Relaxed structures: Ti4C3N

Biaxial strain was applied to Ti4C3N in the (0001) plane. Positive strain is tensile. Indices refer to the conventional cell of the ordered crystal (R-3m). On the cubic axes of the simpler crystal in which C and N aren't told apart, (0001) is of the type {111}. The atoms and the rest of the lattice relaxed, so that the only stress is the imposed one.

Ti4C3N (R-3m), -0.75% biaxial strain in the (0001) plane, relaxed in PBE (VASP):
{"group": "R-3m", "cell": {"a": 3.029, "c": 29.974}, "sites": [["C", "3b", 0, 0, 0.5], ["C", "6c", 0, 0, 0.2511], ["N", "3a", 0, 0, 0], ["Ti", "6c", 0, 0, 0.1254], ["Ti", "6c", 0, 0, 0.3758]]}

Ti4C3N (R-3m), -1.5% biaxial strain in the (0001) plane, relaxed in PBE (VASP):
{"group": "R-3m", "cell": {"a": 3.006, "c": 30.089}, "sites": [["C", "3b", 0, 0, 0.5], ["C", "6c", 0, 0, 0.2511], ["N", "3a", 0, 0, 0], ["Ti", "6c", 0, 0, 0.1253], ["Ti", "6c", 0, 0, 0.3757]]}

Ti4C3N (R-3m), -2.25% biaxial strain in the (0001) plane, relaxed in PBE (VASP):
{"group": "R-3m", "cell": {"a": 2.983, "c": 30.208}, "sites": [["C", "3b", 0, 0, 0.5], ["C", "6c", 0, 0, 0.251], ["N", "3a", 0, 0, 0], ["Ti", "6c", 0, 0, 0.1253], ["Ti", "6c", 0, 0, 0.3757]]}

Ti4C3N (R-3m), -2.25% biaxial strain in the (0001) plane, other dimensions held, relaxed in PBE (VASP):
{"group": "R-3m", "cell": {"a": 2.983, "c": 29.867}, "sites": [["C", "3b", 0, 0, 0.5], ["C", "6c", 0, 0, 0.251], ["N", "3a", 0, 0, 0], ["Ti", "6c", 0, 0, 0.1253], ["Ti", "6c", 0, 0, 0.3757]]}
